Relaxed structures: ScInAlN3

One point defect at a time was put into ScInAlN3: N vacancy (next to 3 In and 1 Sc); N interstitial. The perfect cell has 48 atoms. Its lattice was held, and the atoms relaxed.

A neutral N vacancy (next to 3 In and 1 Sc) in ScInAlN3 (P3m1), 48-atom cell, spin-polarized, relaxed in r2SCAN (VASP):
{"group": "P3m1", "cell": {"a": 6.789, "c": 16.199}, "sites": [["Al", "1a", 0, 0, 0.9834], ["Al", "1c", "2/3", "1/3", 0.8384], ["Al", "3d", 0.0008, 0.5004, 0.9832], ["Al", "3d", 0.1667, 0.3335, 0.8377], ["In", "1a", 0, 0, 0.3326], ["In", "1c", "2/3", "1/3", 0.1493], ["In", "3d", 0.1671, 0.3343, 0.1515], ["In", "3d", 0.5094, 0.0187, 0.3347], ["N", "1a", 0, 0, 0.1986], ["N", "1a", 0, 0, 0.5538], ["N", "1a", 0, 0, 0.8669], ["N", "1c", "2/3", "1/3", 0.0126], ["N", "1c", "2/3", "1/3", 0.7233], ["N", "3d", 0.0004, 0.5002, 0.867], ["N", "3d", 0.1667, 0.3334, 0.0136], ["N", "3d", 0.1668, 0.3337, 0.7223], ["N", "3d", 0.168, 0.3361, 0.3815], ["N", "3d", 0.5007, 0.0015, 0.1998], ["N", "3d", 0.5026, 0.0052, 0.5534], ["Sc", "1a", 0, 0, 0.6847], ["Sc", "1c", "2/3", "1/3", 0.51], ["Sc", "3d", 0.1664, 0.3328, 0.5118], ["Sc", "3d", 0.5005, 0.001, 0.6848]]}

A neutral N vacancy (next to 3 In and 1 Sc) in ScInAlN3 (P3m1), 48-atom cell, spin-polarized, relaxed in PBEsol (VASP):
{"group": "P3m1", "cell": {"a": 6.779, "c": 16.091}, "sites": [["Al", "1a", 0, 0, 0.9835], ["Al", "1c", "2/3", "1/3", 0.8378], ["Al", "3d", 0.0009, 0.5004, 0.9833], ["Al", "3d", 0.1667, 0.3335, 0.837], ["In", "1a", 0, 0, 0.3335], ["In", "1c", "2/3", "1/3", 0.1495], ["In", "3d", 0.1671, 0.3342, 0.1518], ["In", "3d", 0.5088, 0.0176, 0.3355], ["N", "1a", 0, 0, 0.1991], ["N", "1a", 0, 0, 0.5539], ["N", "1a", 0, 0, 0.8657], ["N", "1c", "2/3", "1/3", 0.0121], ["N", "1c", "2/3", "1/3", 0.7214], ["N", "3d", 0.0005, 0.5002, 0.8657], ["N", "3d", 0.1667, 0.3334, 0.0133], ["N", "3d", 0.1669, 0.3337, 0.7204], ["N", "3d", 0.1679, 0.3359, 0.3829], ["N", "3d", 0.5008, 0.0016, 0.2003], ["N", "3d", 0.5026, 0.0053, 0.5534], ["Sc", "1a", 0, 0, 0.6846], ["Sc", "1c", "2/3", "1/3", 0.5117], ["Sc", "3d", 0.1663, 0.3326, 0.5132], ["Sc", "3d", 0.5005, 0.001, 0.6846]]}

A neutral N interstitial in ScInAlN3 (P3m1), 48-atom cell, spin-polarized, relaxed in r2SCAN (VASP):
49
Lattice="0 3.3945 -5.8794 0 3.3945 5.8794 16.1986 0 0" pbc="T T T"
N 3.204 3.34 -3.914
In 5.387 3.349 -3.916
N 8.998 3.373 -3.919
Sc 11.095 3.386 -3.92
N 14.044 3.395 -3.925
Al 15.923 3.382 -3.913
N 0.241 1.68 -2.883
Al 13.575 1.699 -2.942
In 2.406 5.026 -2.915
N 6.214 5.024 -2.925
N 0.204 5.081 -2.884
Sc 8.331 5.066 -2.938
Al 15.849 5.289 -1.061
N 3.314 1.522 -1.008
Al 15.953 1.548 -1.015
In 5.474 1.608 -0.986
N 8.978 1.684 -0.979
Sc 11.084 1.714 -0.984
N 14.076 1.726 -0.98
N 3.221 4.983 -0.961
In 5.405 5.034 -0.974
N 9.008 5.069 -0.98
Sc 11.121 5.103 -0.989
N 13.979 5.149 -1.015
N 11.692 0.026 0
Al 13.544 0.034 0.007
In 2.67 3.221 0.019
N 6.181 3.332 0.01
Sc 8.304 3.379 -0.003
N 11.72 3.405 -0.006
Al 13.573 3.423 -0.002
In 2.414 6.682 0.006
N 6.223 6.706 0.022
N 0.211 6.785 -0.004
Sc 8.335 6.761 0.002
N 0.511 2.735 0.231
N 0.112 4.076 0.234
Sc 11.091 3.397 1.948
N 3.268 3.317 2.019
In 5.44 3.338 1.99
N 8.985 3.375 1.953
N 14.055 3.385 1.96
Al 15.949 3.39 1.991
N 11.689 1.697 2.918
Al 13.546 1.708 2.913
In 2.446 5.026 2.948
N 6.219 5.056 2.926
Sc 8.323 5.073 2.934
N 11.716 5.084 2.942

A neutral N interstitial in ScInAlN3 (P3m1), 48-atom cell, spin-polarized, relaxed in PBEsol (VASP):
49
Lattice="0 3.3895 -5.8708 0 3.3895 5.8708 16.0908 0 0" pbc="T T T"
N 3.192 3.334 -3.91
In 5.37 3.345 -3.91
N 8.934 3.37 -3.911
Sc 11.013 3.382 -3.912
N 13.932 3.392 -3.917
Al 15.819 3.372 -3.913
N 0.244 1.673 -2.893
N 11.607 1.692 -2.924
Al 13.472 1.7 -2.928
In 2.393 5.017 -2.916
N 6.195 5.015 -2.919
N 0.198 5.067 -2.888
Sc 8.301 5.063 -2.931
Al 15.727 5.277 -1.07
N 3.309 1.501 -1.014
Al 15.862 1.542 -1.02
In 5.467 1.601 -0.986
N 8.913 1.689 -0.974
Sc 11.001 1.725 -0.975
N 13.98 1.734 -0.973
N 3.205 4.965 -0.965
In 5.386 5.024 -0.975
N 8.95 5.066 -0.975
Sc 11.047 5.103 -0.983
N 13.848 5.163 -1.018
N 11.58 0.039 0.003
Al 13.439 0.05 0.008
In 2.679 3.199 0.012
N 6.154 3.326 0.009
Sc 8.265 3.381 0.001
N 11.626 3.409 -0.002
Al 13.492 3.437 0.005
In 2.411 6.66 0.004
N 6.2 6.69 0.023
N 0.214 6.763 -0.002
Sc 8.299 6.755 0.004
N 0.532 2.739 0.226
N 0.017 4.03 0.216
Sc 11.017 3.397 1.948
N 3.26 3.305 2.013
In 5.428 3.33 1.988
N 8.927 3.374 1.951
N 13.931 3.38 1.975
Al 15.833 3.382 1.997
N 11.57 1.694 2.915
Al 13.433 1.707 2.91
In 2.445 5.014 2.938
N 6.195 5.05 2.918
Sc 8.286 5.068 2.932
